Relaxed structures: SnGe3Si2N8

The amount of Al in SnGe3Si2N8 was varied, by putting it in place of one Ge atom (site 1 of 3) in cells of 42 and 28 atoms. In each cell the atoms and the lattice relaxed.

SnGe3Si2N8 (Pm), relaxed in PBEsol (GPAW):
{"group": "Pm", "cell": {"a": 7.965, "b": 3.085, "c": 8.087, "beta": 119.33}, "sites": [["Ge", "1a", 0.1641, 0, 0.7469], ["Ge", "1b", 0.7638, 0.5, 0.5953], ["Ge", "1b", 0.8422, 0.5, 0.2349], ["N", "1a", 0.2708, 0, 0.0025], ["N", "1a", 0.3487, 0, 0.6733], ["N", "1a", 0.7066, 0, 0.6876], ["N", "1a", 0.9921, 0, 0.3006], ["N", "1b", 0.0216, 0.5, 0.6627], ["N", "1b", 0.313, 0.5, 0.3693], ["N", "1b", 0.6629, 0.5, 0.9665], ["N", "1b", 0.6778, 0.5, 0.3368], ["Si", "1a", 0.2462, 0, 0.4263], ["Si", "1a", 0.5967, 0, 0.8311], ["Sn", "1b", 0.3935, 0.5, 0.1662]]}

Al substituting for Ge (site 1 of 3) in SnGe3Si2N8 (Pm), 11.1% Al, relaxed in PBEsol (GPAW):
42
Lattice="-4.0114 0 -6.9273 4.1123 0 -6.9856 0 -9.2414 0" pbc="T T T"
N -1.17 -7.701 -11.46
N -1.169 -4.619 -11.451
N -1.169 -1.542 -11.451
Ge -0.279 -9.238 -11.004
Ge -0.279 -6.164 -11.004
Ge -0.278 -3.08 -10.999
N 0.137 -6.142 -9.216
N 0.141 -3.08 -9.208
N 0.137 -0.019 -9.216
N 2.594 -7.701 -9.06
N 2.614 -4.623 -9.08
N 2.614 -1.538 -9.08
Si 1.787 -9.219 -8.605
Si 1.787 -6.183 -8.605
Si 1.793 -3.08 -8.607
Si -1.31 -6.151 -8.223
Si -1.286 -3.08 -8.192
Si -1.31 -0.01 -8.223
N -1.268 -7.701 -7.368
N -1.247 -4.616 -7.328
N -1.247 -1.545 -7.328
N 1.623 -6.157 -6.842
N 1.634 -3.08 -6.844
N 1.623 -0.004 -6.842
Ge 1.498 -7.701 -5.805
Ge 1.517 -4.622 -5.806
Ge 1.517 -1.539 -5.806
Sn -1.726 -7.701 -5.389
Sn -1.736 -4.625 -5.359
Sn -1.736 -1.536 -5.359
N -2.877 -9.236 -5.015
N -2.877 -6.167 -5.015
N -2.86 -3.08 -4.977
N 0.102 -7.701 -4.591
N 0.109 -4.607 -4.576
N 0.109 -1.554 -4.576
Al 0.306 -7.701 -2.711
Ge 0.333 -4.634 -2.702
Ge 0.333 -1.527 -2.702
N 1.213 -6.154 -2.189
N 1.207 -3.08 -2.168
N 1.213 -0.007 -2.189

Al substituting for Ge (site 1 of 3) in SnGe3Si2N8 (Pm), 16.7% Al, spin-polarized, relaxed in PBEsol (GPAW):
28
Lattice="0 -6.1664 0 8.1274 0 -0.0526 4.0181 3.0832 6.939" pbc="T T T"
N 5.628 -3.083 0.091
N 5.628 0 0.091
Ge 5.52 -4.625 1.129
Ge 5.537 -1.542 1.126
Sn 2.302 -4.625 1.568
Sn 2.284 -1.542 1.551
N 1.167 -3.086 1.958
N 1.167 0.002 1.958
N 4.134 -4.625 2.353
N 6.881 -4.625 2.383
N 4.125 -1.542 2.356
N 6.879 -1.542 2.39
Ge 7.757 -3.085 2.863
Ge 7.757 0.002 2.863
Ge 4.35 -1.542 4.243
Al 4.315 1.542 4.233
N 5.228 -3.082 4.739
N 8.16 -3.073 4.654
N 5.228 -0.001 4.739
N 8.16 -0.011 4.654
N 10.639 -1.542 4.802
N 10.62 1.542 4.814
Si 9.814 -3.1 5.265
Si 9.814 0.017 5.265
Si 6.712 -3.072 5.642
Si 6.712 -0.011 5.642
N 6.765 -1.542 6.527
N 6.754 1.542 6.511
